Relaxed structures: Ti2SiO6

A uniaxial stress strained Ti2SiO6 along [001]. Positive strain is tensile. Indices refer to the conventional cell of the ordered crystal (C2). On the hexagonal axes of the simpler crystal in which Ti and Si aren't told apart, [001] is of the type <0001>. The atoms and the rest of the lattice relaxed, so that the only stress is the imposed one.

Ti2SiO6 (C2), relaxed in PBEsol (GPAW):
{"group": "C2", "cell": {"a": 9.177, "b": 5.566, "c": 5.933, "beta": 91.01}, "sites": [["O", "4c", 0.0684, 0.6517, 0.8023], ["O", "4c", 0.1283, 0.3117, 0.1103], ["O", "4c", 0.2014, 0.0356, 0.5213], ["Si", "2a", 0, 0.4819, 0], ["Ti", "4c", 0.2338, 0.76, 0.6738]]}

Ti2SiO6 (C2), -1% uniaxial strain along [001], relaxed in PBEsol (GPAW):
{"group": "C2", "cell": {"a": 9.142, "b": 5.582, "c": 5.877, "beta": 91.44}, "sites": [["O", "4c", 0.0642, 0.6517, 0.7975], ["O", "4c", 0.1313, 0.312, 0.1051], ["O", "4c", 0.2008, 0.0353, 0.5195], ["Si", "2a", 0, 0.4821, 0], ["Ti", "4c", 0.2315, 0.76, 0.6734]]}

Ti2SiO6 (C2), -2% uniaxial strain along [001], relaxed in PBEsol (GPAW):
{"group": "C2", "cell": {"a": 9.116, "b": 5.583, "c": 5.817, "beta": 91.56}, "sites": [["O", "4c", 0.0611, 0.6499, 0.7933], ["O", "4c", 0.1336, 0.3099, 0.1005], ["O", "4c", 0.2001, 0.0392, 0.5221], ["Si", "2a", 0, 0.48, 0], ["Ti", "4c", 0.2299, 0.761, 0.6732]]}

Ti2SiO6 (C2), -3% uniaxial strain along [001], relaxed in PBEsol (GPAW):
{"group": "C2", "cell": {"a": 9.034, "b": 5.614, "c": 5.759, "beta": 92.67}, "sites": [["O", "4c", 0.0541, 0.652, 0.7872], ["O", "4c", 0.1384, 0.3142, 0.0929], ["O", "4c", 0.1993, 0.033, 0.5132], ["Si", "2a", 0, 0.4834, 0], ["Ti", "4c", 0.2261, 0.7591, 0.6722]]}

Ti2SiO6 (C2), -3% uniaxial strain along [001], other dimensions held, relaxed in PBEsol (GPAW):
{"group": "C2", "cell": {"a": 9.183, "b": 5.568, "c": 5.758, "beta": 90.97}, "sites": [["O", "4c", 0.0624, 0.647, 0.7922], ["O", "4c", 0.1326, 0.3057, 0.1003], ["O", "4c", 0.2001, 0.0464, 0.5303], ["Si", "2a", 0, 0.4758, 0], ["Ti", "4c", 0.2304, 0.763, 0.674]]}
